Trigonal BaGa3Sn2 from first principles

This crystal was modelled from BaSn5 (P6/mmm) by replacing 60% of the Sn by Ga in an ordered pattern.

How was it computed?
r2SCAN: meta-GGA DFT (VASP), gave the structure
PBEsol: plane-wave DFT (GPAW), relaxed for itself
SevenNet-0: machine-learned potential, relaxed for itself

Computing times, on virtual CPUs of a shared Intel Xeon server
Method | k-points | One run
r2SCAN (VASP) | 9×9×6 | not given
r2SCAN (GPAW) | 9×9×6 | 1.9 min on 8 CPUs
PBEsol (GPAW) | 9×9×6 | 2.6 min on 2 CPUs
SevenNet-0 | n/a | under 1 s on 1 CPU
One run is the wall time to compute the 6-atom cell from scratch, at fixed geometry with those k-points, plus any analysis of its bands, orbitals and charges, which differs between methods.

The density of states is a broadened average over interpolated bands, and can be 20% or more from the value at the Fermi level itself.

Where are the atoms?
The crystal is trigonal (P-3m1). Its primitive cell in POSCAR format:
BaGa3Sn2
1.0
4.9393 0 0
-2.4697 4.2776 0
0 0 7.438
Ga Sn Ba
3 2 1
Direct
0.6667 0.3333 0.8402
0 0 0
0.3333 0.6667 0.1598
0.6667 0.3333 0.211
0.3333 0.6667 0.789
0 0 0.5

What does the calculation predict?
Property | Method and value
Formation energy (eV/atom) | r2SCAN gives −0.286, PBEsol gives −0.345, SevenNet-0 gives −0.307
Volume per atom (Å³) | r2SCAN gives 26.19, PBEsol gives 24.86, SevenNet-0 gives 26.90
Bulk modulus (GPa) | SevenNet-0 gives 32
Density of states within 0.4 eV of E_F (states/eV per atom) | r2SCAN gives 0.35, PBEsol gives 0.40

It has no band gap in r2SCAN, and the states at the Fermi level are mainly Ga p and Sn p.

What is known of its stability?
At 0 K, SevenNet-0 finds a vibration that is very soft or unstable.